Relaxed structures: TaW

One point defect at a time was put into TaW: Ta vacancy; W vacancy; Ta-on-W antisite. The perfect cell has 32 atoms. Its lattice was held, and the atoms relaxed.

A neutral Ta vacancy in TaW (Pm-3m), 32-atom cell, relaxed in PBE (VASP):
{"group": "Fm-3m", "cell": {"a": 12.972}, "sites": [["Ta", "4b", 0, 0, 0.5], ["Ta", "8c", 0.25, 0.25, 0.25], ["Ta", "24d", 0, 0.25, 0.25], ["Ta", "24e", 0, 0, 0.2504], ["W", "32f", 0.1221, 0.1221, 0.1221], ["W", "32f", 0.1259, 0.1259, 0.3741]]}
